Relaxed structures: CrPS4

In CrPS4, one P atom in 6 was replaced by Ge, As or Sb. All runs used one cell of 36 atoms, in which the atoms and the lattice relaxed.

Ge substituting for P in CrPS4 (C2/m), 1 in 6, spin-polarized, relaxed in r2SCAN+rVV10:
36
Lattice="5.2747 3.6186 6.168 -5.6844 3.6193 6.1702 -0.2042 -7.232 6.1661" pbc="T T T"
S 1.362 0.124 4.343
S -1.134 -1.818 4.927
P 2.054 1.826 5.174
S -1.593 1.758 5.261
Cr -0.214 -7.211 6.172
Cr -0.163 -3.647 6.171
Cr -0.163 0.007 6.171
Cr -0.214 3.573 6.162
S 1.181 -5.458 7.078
S 1.18 1.819 7.073
P 3.032 -1.821 7.209
P -2.456 1.769 7.164
S -4.551 1.786 7.338
S 0.95 -1.823 7.364
S -1.747 -3.703 7.981
S 3.737 -0.117 8.019
S -1.742 0.068 7.982
S -1.739 3.462 8
S 3.731 3.753 8.01
S 0.95 0.085 10.428
S 0.952 3.53 10.44
S 1.114 -3.723 10.501
S -4.365 -3.535 10.518
S -4.321 -0.144 10.518
S -1.553 -1.839 11.17
S -1.552 5.439 11.177
P -3.631 -1.846 11.348
S 3.684 -1.781 11.431
Ge 1.956 1.803 11.362
S -1.809 1.804 11.462
Cr -0.399 0.038 12.315
Cr -0.4 3.566 12.327
P 2.82 -1.787 13.332
S 0.898 1.8 13.32
S 0.722 -1.802 13.483
S -1.941 0.092 14.178

Ge substituting for P in CrPS4 (C2/m), 1 in 6, spin-polarized, relaxed in rVV10:
36
Lattice="5.3251 3.6542 6.1368 -5.736 3.6545 6.1368 -0.2052 -7.3023 6.1335" pbc="T T T"
S 1.375 0.125 4.299
S -1.109 -1.836 4.859
P 2.089 1.848 5.135
S -1.602 1.779 5.222
Cr -0.218 -7.285 6.148
Cr -0.164 -3.679 6.136
Cr -0.165 0.003 6.135
Cr -0.217 3.612 6.136
S 1.191 -5.511 7.059
P -2.493 1.783 7.144
S 1.189 1.836 7.053
P 3.049 -1.841 7.188
S 0.934 -1.844 7.349
S -4.623 1.802 7.341
S -1.758 -3.73 7.96
S 3.775 -0.115 8
S -1.753 0.059 7.958
S -1.752 3.497 7.984
S 3.765 3.788 7.998
S 1.122 -3.749 10.431
S -4.409 -3.58 10.448
S -4.36 -0.145 10.44
S 0.954 0.041 10.357
S 0.957 3.614 10.373
S -1.541 -1.863 11.081
S -1.541 5.498 11.09
Ge 1.979 1.823 11.237
P -3.649 -1.869 11.275
S 3.724 -1.801 11.362
S -1.819 1.823 11.389
Cr -0.388 0.032 12.242
Cr -0.391 3.608 12.259
S 0.914 1.818 13.243
P 2.831 -1.799 13.283
S 0.7 -1.815 13.45
S -1.952 0.087 14.124

As substituting for P in CrPS4 (C2/m), 1 in 6, spin-polarized, relaxed in r2SCAN+rVV10:
36
Lattice="5.2709 3.6356 6.1533 -5.6737 3.6354 6.15 -0.2016 -7.2659 6.1491" pbc="T T T"
S 1.358 0.128 4.32
S -1.179 -1.827 4.911
S -1.568 1.8 5.249
P 2.053 1.826 5.16
Cr -0.174 -3.678 6.144
Cr -0.175 0.022 6.145
Cr -0.2 -7.24 6.165
Cr -0.201 3.585 6.162
S 1.184 -5.467 7.059
P -2.455 1.79 7.144
S 1.182 1.812 7.061
P 3.02 -1.83 7.172
S 0.935 -1.831 7.323
S -4.543 1.803 7.326
S -1.747 -3.73 7.949
S -1.752 0.074 7.944
S 3.723 -0.13 8.003
S -1.738 3.477 7.989
S 3.735 3.771 7.998
S 1.044 0.022 10.423
S 1.048 3.605 10.433
S 1.133 -3.747 10.481
S -4.337 -3.542 10.486
S -4.317 -0.15 10.468
S -1.536 -1.844 11.148
S -1.536 5.46 11.155
P -3.62 -1.846 11.308
As 1.881 1.81 11.257
S 3.701 -1.821 11.404
S -1.794 1.81 11.417
Cr -0.421 0.018 12.307
Cr -0.421 3.599 12.314
P 2.817 -1.808 13.299
S 0.912 1.806 13.253
S 0.728 -1.82 13.469
S -1.946 0.106 14.149

As substituting for P in CrPS4 (C2/m), 1 in 6, spin-polarized, relaxed in rVV10:
36
Lattice="5.3278 3.6681 6.1154 -5.7387 3.6679 6.1155 -0.2058 -7.3283 6.1115" pbc="T T T"
S 1.374 0.127 4.271
S -1.141 -1.842 4.845
P 2.089 1.846 5.114
S -1.581 1.815 5.201
Cr -0.204 -7.306 6.13
Cr -0.174 -3.703 6.104
Cr -0.175 0.016 6.105
Cr -0.204 3.621 6.126
S 1.193 -5.514 7.033
S 1.19 1.829 7.034
P 3.036 -1.846 7.148
P -2.497 1.803 7.116
S 0.92 -1.848 7.312
S -4.619 1.818 7.317
S -1.767 -3.748 7.917
S -1.771 0.062 7.911
S 3.761 -0.123 7.98
S -1.754 3.51 7.964
S 3.777 3.804 7.974
S 1.032 0.008 10.336
S 1.036 3.657 10.349
S 1.14 -3.768 10.397
S -4.391 -3.582 10.406
S -4.366 -0.146 10.384
S -1.533 -1.861 11.054
S -1.533 5.512 11.062
P -3.649 -1.864 11.227
As 1.917 1.828 11.165
S 3.745 -1.833 11.319
S -1.819 1.828 11.337
Cr -0.431 0.018 12.235
Cr -0.431 3.635 12.245
P 2.83 -1.817 13.233
S 0.903 1.823 13.191
S 0.708 -1.831 13.417
S -1.971 0.1 14.089

Sb substituting for P in CrPS4 (C2/m), 1 in 6, spin-polarized, relaxed in r2SCAN+rVV10:
36
Lattice="5.3294 3.6506 6.178 -5.7131 3.6497 6.1593 -0.1926 -7.272 6.1544" pbc="T T T"
S 1.418 0.174 4.345
S -0.997 -1.822 4.837
P 2.089 1.869 5.204
S -1.545 1.809 5.254
Cr -0.125 -3.687 6.145
Cr -0.189 -7.245 6.194
Cr -0.128 0.036 6.15
Cr -0.19 3.599 6.195
S 1.203 -5.481 7.09
P -2.467 1.783 7.137
S 1.196 1.834 7.098
P 3.052 -1.831 7.2
S 0.968 -1.833 7.331
S -4.562 1.807 7.345
S -1.761 -3.696 7.908
S -1.772 0.043 7.899
S 3.743 -0.127 8.038
S -1.746 3.457 8.007
S 3.774 3.82 8.032
S 0.963 -0.081 10.393
S 0.975 3.766 10.426
S 1.172 -3.713 10.532
S -4.347 -3.562 10.537
S -4.296 -0.171 10.498
S -1.542 -1.857 11.199
Sb 1.965 1.832 11.222
S -1.542 5.511 11.221
P -3.623 -1.867 11.354
S 3.783 -1.806 11.429
S -1.799 1.833 11.455
Cr -0.431 0.025 12.338
Cr -0.429 3.633 12.362
P 2.862 -1.775 13.311
S 0.861 1.821 13.338
S 0.769 -1.796 13.485
S -1.963 0.113 14.182

Sb substituting for P in CrPS4 (C2/m), 1 in 6, spin-polarized, relaxed in rVV10:
36
Lattice="5.3903 3.6843 6.141 -5.7743 3.6833 6.119 -0.1929 -7.3339 6.1127" pbc="T T T"
Cr 0.005 0.023 0.045
S 1.437 0.176 4.292
S -0.954 -1.837 4.768
S -1.553 1.826 5.203
P 2.129 1.892 5.157
Cr -0.121 -3.712 6.102
Cr -0.124 0.031 6.106
Cr -0.19 3.636 6.158
S 1.216 -5.528 7.061
P -2.505 1.796 7.106
S 1.208 1.851 7.068
P 3.071 -1.847 7.177
S 0.956 -1.85 7.316
S -4.634 1.822 7.332
S -1.775 -3.714 7.874
S -1.786 0.032 7.863
S 3.786 -0.12 8.016
S -1.758 3.49 7.981
S 3.819 3.853 8.009
S 0.951 -0.091 10.3
S 0.966 3.821 10.34
S 1.188 -3.73 10.444
S -4.392 -3.601 10.449
S -4.336 -0.166 10.404
S -1.532 -1.873 11.097
Sb 2.011 1.853 11.113
S -1.532 5.566 11.124
P -3.644 -1.884 11.265
S 3.836 -1.817 11.341
S -1.819 1.855 11.371
Cr -0.433 0.028 12.26
Cr -0.432 3.669 12.289
P 2.884 -1.782 13.242
S 0.863 1.84 13.26
S 0.756 -1.804 13.427
S -1.98 0.108 14.117
